Computed properties of BaSrLaTaO6 (Cm)

This crystal was modelled from Ba2LaTaO6 (C2/m) by replacing 50% of the Ba by Sr in an ordered pattern.

The geometry is from r2SCAN (our DFT code, 500 eV cutoff) under symmetry constraints. Single-point runs followed with the hybrid HSE06 (our DFT code). Values from PBEsol (our DFT code) and the machine-learned potential SevenNet-0 follow a separate relaxation.

Computing times, on virtual CPUs of a shared AMD EPYC server
Method | k-points | One run
r2SCAN (our DFT code) | 5×5×5 | 85 s on 1 CPU
PBEsol (our DFT code) | 5×5×5 | 49 s on 1 CPU
mBEEF (VASP) | 5×5×5 | not given
r2SCAN+D3(BJ) (our DFT code) | 5×5×5 | 42 s on 1 CPU
HSE06 (our DFT code) | 3×3×3 | 48 s on 1 CPU
RS-DDH (our DFT code) | 3×3×3 | 51 s on 1 CPU
SevenNet-0 | n/a | under 1 s on 1 CPU
One run is the wall time to compute the 10-atom cell from scratch, at fixed geometry with those k-points, plus any analysis of its bands, orbitals and charges, which differs between methods. One run of RS-DDH (our DFT code) leaves out the run for its permittivity.

The crystal is monoclinic (Cm). Its primitive cell in POSCAR format:
BaSrLaTaO6
1.0
5.1797 -3.0204 0.0129
5.1797 3.0204 0.0129
-3.4817 0 5.0032
O Sr Ba La Ta
6 1 1 1 1
Direct
0.2772 0.2772 0.1732
0.7258 0.7258 0.8041
0.7919 0.3082 0.337
0.223 0.6699 0.6808
0.6699 0.223 0.6808
0.3082 0.7919 0.337
0.2476 0.2476 0.7263
0.754 0.754 0.2608
0.0022 0.0022 0.9998
0.5003 0.5003 0.5001

Ba has 5 O at 2.63 to 2.82 Å; Sr has 5 O at 2.56 to 2.61 Å; La has 6 O at 2.37 to 2.41 Å.

Property | r2SCAN | HSE06 | PBEsol | SevenNet-0
Band gap (eV) | 4.24 | 5.21 | 3.69 | n/a
Formation energy (eV/atom) | −3.362 | n/a | −3.158 | −3.133
Volume per atom (Å³) | 15.68 | n/a | 15.38 | 16.05
Harmonic-mean electron mass (m_e) | 0.915 | n/a | 0.879 | n/a
Mean electronic permittivity | 4.21 | n/a | 4.62 | n/a

In r2SCAN the gap is indirect; the valence edge is mainly O p; the conduction edge is mainly Ta d and La d.

At 0 K, r2SCAN finds a vibration that is very soft or unstable.